Relaxed structures: SrCaPI

In SrCaPI, one Ca atom in 7 was replaced by Y, Cd or La. All runs used one cell of 28 atoms, in which the atoms and the lattice relaxed.

SrCaPI (R3m), relaxed in SG4 (VASP):
{"group": "R3m", "cell": {"a": 4.355, "c": 22.61}, "sites": [["Ca", "3a", 0, 0, 0.4621], ["I", "3a", 0, 0, 0.2279], ["P", "3a", 0, 0, 0.736], ["Sr", "3a", 0, 0, 0.9997]]}

SrCaPI (R3m), relaxed in WC (SIESTA):
{"group": "R3m", "cell": {"a": 4.341, "c": 22.631}, "sites": [["Ca", "3a", 0, 0, 0.5378], ["I", "3a", 0, 0, 0.7721], ["P", "3a", 0, 0, 0.2638], ["Sr", "3a", 0, 0, 0.0006]]}

Y substituting for Ca in SrCaPI (R3m), 1 in 7, spin-polarized, relaxed in r2SCAN (VASP):
{"group": "R3", "cell": {"a": 11.621, "c": 22.827}, "sites": [["Ca", "9b", 0.0499, 0.2374, 0.2717], ["Ca", "9b", 0.141, 0.7122, 0.6053], ["I", "3a", 0, 0, 0.3714], ["I", "9b", 0.0463, 0.2387, 0.0377], ["I", "9b", 0.1456, 0.7126, 0.37], ["P", "3a", 0, 0, 0.8794], ["P", "9b", 0.0458, 0.2299, 0.5472], ["P", "9b", 0.1442, 0.7163, 0.8787], ["Sr", "3a", 0, 0, 0.1422], ["Sr", "9b", 0.0448, 0.2376, 0.8102], ["Sr", "9b", 0.1397, 0.7143, 0.141], ["Y", "3a", 0, 0, 0.6017]]}

Y substituting for Ca in SrCaPI (R3m), 1 in 7, spin-polarized, relaxed in PBEsol (VASP):
{"group": "R3", "cell": {"a": 11.459, "c": 22.479}, "sites": [["Ca", "9b", 0.0457, 0.8078, 0.632], ["Ca", "9b", 0.1456, 0.4291, 0.9657], ["I", "3a", 0, 0, 0.2002], ["I", "9b", 0.0457, 0.8127, 0.8685], ["I", "9b", 0.1407, 0.4279, 0.2007], ["P", "3a", 0, 0, 0.6919], ["P", "9b", 0.0495, 0.8108, 0.3593], ["P", "9b", 0.1491, 0.4366, 0.6908], ["Sr", "3a", 0, 0, 0.4299], ["Sr", "9b", 0.0476, 0.8064, 0.0977], ["Sr", "9b", 0.1406, 0.4291, 0.4285], ["Y", "3a", 0, 0, 0.9685]]}

Y substituting for Ca in SrCaPI (R3m), 1 in 7, spin-polarized, relaxed in WC (SIESTA):
{"group": "R3", "cell": {"a": 11.412, "c": 22.537}, "sites": [["Ca", "9b", 0.0501, 0.2377, 0.4152], ["Ca", "9b", 0.141, 0.7124, 0.7489], ["I", "3a", 0, 0, 0.514], ["I", "9b", 0.0459, 0.2389, 0.18], ["I", "9b", 0.1452, 0.7123, 0.5125], ["P", "3a", 0, 0, 0.0226], ["P", "9b", 0.0458, 0.2303, 0.6903], ["P", "9b", 0.1444, 0.7165, 0.0217], ["Sr", "3a", 0, 0, 0.2842], ["Sr", "9b", 0.0445, 0.2373, 0.9524], ["Sr", "9b", 0.1397, 0.7141, 0.2834], ["Y", "3a", 0, 0, 0.746]]}

Cd substituting for Ca in SrCaPI (R3m), 1 in 7, relaxed in r2SCAN (VASP):
{"group": "R3", "cell": {"a": 11.66, "c": 22.946}, "sites": [["Ca", "9b", 0.0519, 0.24, 0.2733], ["Ca", "9b", 0.1405, 0.7134, 0.6065], ["Cd", "3a", 0, 0, 0.5713], ["I", "3a", 0, 0, 0.3729], ["I", "9b", 0.0451, 0.2368, 0.0387], ["I", "9b", 0.1398, 0.7136, 0.3736], ["P", "3a", 0, 0, 0.8811], ["P", "9b", 0.0472, 0.237, 0.5451], ["P", "9b", 0.1454, 0.7175, 0.8805], ["Sr", "3a", 0, 0, 0.1446], ["Sr", "9b", 0.046, 0.2359, 0.81], ["Sr", "9b", 0.1372, 0.7148, 0.1423]]}

Cd substituting for Ca in SrCaPI (R3m), 1 in 7, relaxed in PBEsol (VASP):
{"group": "R3", "cell": {"a": 11.502, "c": 22.613}, "sites": [["Ca", "9b", 0.0519, 0.2398, 0.4169], ["Ca", "9b", 0.1406, 0.7132, 0.7501], ["Cd", "3a", 0, 0, 0.7142], ["I", "3a", 0, 0, 0.5158], ["I", "9b", 0.0452, 0.2368, 0.1813], ["I", "9b", 0.1405, 0.7133, 0.5159], ["P", "3a", 0, 0, 0.0241], ["P", "9b", 0.0473, 0.2378, 0.6881], ["P", "9b", 0.1456, 0.7176, 0.0235], ["Sr", "3a", 0, 0, 0.2869], ["Sr", "9b", 0.046, 0.2359, 0.9524], ["Sr", "9b", 0.137, 0.7147, 0.2848]]}

Cd substituting for Ca in SrCaPI (R3m), 1 in 7, relaxed in SG4 (VASP):
{"group": "R3", "cell": {"a": 11.495, "c": 22.61}, "sites": [["Ca", "9b", 0.0466, 0.8073, 0.6309], ["Ca", "9b", 0.1455, 0.4269, 0.964], ["Cd", "3a", 0, 0, 0.9996], ["I", "3a", 0, 0, 0.1985], ["I", "9b", 0.0465, 0.8074, 0.8652], ["I", "9b", 0.1419, 0.4299, 0.1998], ["P", "3a", 0, 0, 0.6901], ["P", "9b", 0.051, 0.8123, 0.3574], ["P", "9b", 0.1429, 0.429, 0.6928], ["Sr", "3a", 0, 0, 0.4274], ["Sr", "9b", 0.0479, 0.8036, 0.0962], ["Sr", "9b", 0.1432, 0.4307, 0.4285]]}

Cd substituting for Ca in SrCaPI (R3m), 1 in 7, relaxed in WC (SIESTA):
{"group": "R3", "cell": {"a": 11.462, "c": 22.587}, "sites": [["Ca", "9b", 0.0521, 0.2398, 0.2744], ["Ca", "9b", 0.1406, 0.7132, 0.6075], ["Cd", "3a", 0, 0, 0.5726], ["I", "3a", 0, 0, 0.3731], ["I", "9b", 0.0456, 0.2368, 0.0384], ["I", "9b", 0.1426, 0.7125, 0.3721], ["P", "3a", 0, 0, 0.8814], ["P", "9b", 0.047, 0.2379, 0.5456], ["P", "9b", 0.1457, 0.7178, 0.8808], ["Sr", "3a", 0, 0, 0.1438], ["Sr", "9b", 0.0458, 0.236, 0.8093], ["Sr", "9b", 0.1365, 0.7139, 0.1416]]}

La substituting for Ca in SrCaPI (R3m), 1 in 7, spin-polarized, relaxed in r2SCAN (VASP):
{"group": "R3", "cell": {"a": 11.676, "c": 22.935}, "sites": [["Ca", "9b", 0.0448, 0.8085, 0.9195], ["Ca", "9b", 0.145, 0.4307, 0.2528], ["I", "3a", 0, 0, 0.4857], ["I", "9b", 0.0487, 0.8055, 0.1515], ["I", "9b", 0.141, 0.4289, 0.4864], ["La", "3a", 0, 0, 0.2501], ["P", "3a", 0, 0, 0.9788], ["P", "9b", 0.0482, 0.8101, 0.6453], ["P", "9b", 0.1456, 0.4314, 0.9778], ["Sr", "3a", 0, 0, 0.715], ["Sr", "9b", 0.0493, 0.8082, 0.3824], ["Sr", "9b", 0.1428, 0.4288, 0.7144]]}

La substituting for Ca in SrCaPI (R3m), 1 in 7, spin-polarized, relaxed in PBEsol (VASP):
{"group": "R3", "cell": {"a": 11.512, "c": 22.584}, "sites": [["Ca", "9b", 0.0476, 0.236, 0.2717], ["Ca", "9b", 0.1418, 0.7115, 0.6051], ["I", "3a", 0, 0, 0.3712], ["I", "9b", 0.0454, 0.2379, 0.037], ["I", "9b", 0.1386, 0.7155, 0.3719], ["La", "3a", 0, 0, 0.6083], ["P", "3a", 0, 0, 0.8784], ["P", "9b", 0.0476, 0.2352, 0.5462], ["P", "9b", 0.1434, 0.7148, 0.8785], ["Sr", "3a", 0, 0, 0.1415], ["Sr", "9b", 0.0474, 0.2378, 0.8087], ["Sr", "9b", 0.1418, 0.7161, 0.1409]]}

La substituting for Ca in SrCaPI (R3m), 1 in 7, spin-polarized, relaxed in WC (SIESTA):
{"group": "R3", "cell": {"a": 11.466, "c": 22.644}, "sites": [["Ca", "9b", 0.0445, 0.8082, 0.6331], ["Ca", "9b", 0.1449, 0.4306, 0.9664], ["I", "3a", 0, 0, 0.2002], ["I", "9b", 0.0495, 0.8028, 0.8661], ["I", "9b", 0.1405, 0.4287, 0.2013], ["La", "3a", 0, 0, 0.9624], ["P", "3a", 0, 0, 0.6929], ["P", "9b", 0.0485, 0.8105, 0.3596], ["P", "9b", 0.1455, 0.4308, 0.6918], ["Sr", "3a", 0, 0, 0.4302], ["Sr", "9b", 0.0501, 0.8093, 0.0968], ["Sr", "9b", 0.1431, 0.4292, 0.4296]]}
